Relaxed structures: SiGe

In SiGe, every Si atom was replaced by C or Sn. Each began in the structure of SiGe, and the atoms and the lattice relaxed within its symmetry.

SiGe (P-3m1), relaxed in SCAN (GPAW):
{"group": "P-3m1", "cell": {"a": 3.902, "c": 6.456}, "sites": [["Ge", "2d", "1/3", "2/3", 0.068], ["Si", "2d", "1/3", "2/3", 0.4418]]}

SnGe (P-3m1), relaxed in SCAN (GPAW):
{"group": "P-3m1", "cell": {"a": 4.286, "c": 7.202}, "sites": [["Ge", "2d", "1/3", "2/3", 0.0494], ["Sn", "2d", "1/3", "2/3", 0.4179]]}
